Relaxed structures: InAlCTe

One point defect at a time was put into InAlCTe: C vacancy; In vacancy; In interstitial. The perfect cell has 28 atoms. Its lattice was held, and the atoms relaxed.

A neutral C vacancy in InAlCTe (R3m), 28-atom cell, relaxed in PBEsol (GPAW):
{"group": "R3", "cell": {"a": 10.207, "c": 20.48}, "sites": [["Al", "3a", 0, 0, 0.4212], ["Al", "9b", 0.0491, 0.2374, 0.0495], ["Al", "9b", 0.1381, 0.7117, 0.3814], ["C", "9b", 0.0409, 0.2292, 0.1445], ["C", "9b", 0.1415, 0.7066, 0.4765], ["In", "3a", 0, 0, 0.8297], ["In", "9b", 0.0535, 0.2641, 0.4939], ["In", "9b", 0.1397, 0.709, 0.8332], ["Te", "3a", 0, 0, 0.9801], ["Te", "9b", 0.0471, 0.2383, 0.646], ["Te", "9b", 0.158, 0.7124, 0.9882]]}

A neutral In vacancy in InAlCTe (R3m), 28-atom cell, spin-polarized, relaxed in PBEsol (GPAW):
{"group": "R3", "cell": {"a": 10.207, "c": 20.48}, "sites": [["Al", "3a", 0, 0, 0.5278], ["Al", "9b", 0.0456, 0.2301, 0.1946], ["Al", "9b", 0.1421, 0.7157, 0.5274], ["C", "3a", 0, 0, 0.6221], ["C", "9b", 0.0435, 0.2349, 0.2892], ["C", "9b", 0.1091, 0.7253, 0.6189], ["In", "9b", 0.0367, 0.2311, 0.6419], ["In", "9b", 0.1457, 0.7105, 0.9769], ["Te", "3a", 0, 0, 0.121], ["Te", "9b", 0.0481, 0.2387, 0.794], ["Te", "9b", 0.1457, 0.7181, 0.1255]]}

A neutral In interstitial in InAlCTe (R3m), 28-atom cell, relaxed in PBEsol (GPAW):
{"group": "R3", "cell": {"a": 10.207, "c": 20.48}, "sites": [["Al", "3a", 0, 0, 0.6744], ["Al", "9b", 0.0425, 0.2314, 0.3401], ["Al", "9b", 0.1543, 0.7209, 0.6702], ["C", "3a", 0, 0, 0.7688], ["C", "9b", 0.044, 0.2321, 0.4346], ["C", "9b", 0.1596, 0.7296, 0.7645], ["In", "3a", 0, 0, 0.12], ["In", "3a", 0, 0, 0.5092], ["In", "9b", 0.0397, 0.2344, 0.7852], ["In", "9b", 0.1206, 0.7166, 0.1095], ["Te", "3a", 0, 0, 0.2684], ["Te", "9b", 0.0531, 0.2426, 0.9339], ["Te", "9b", 0.1372, 0.7168, 0.2739]]}
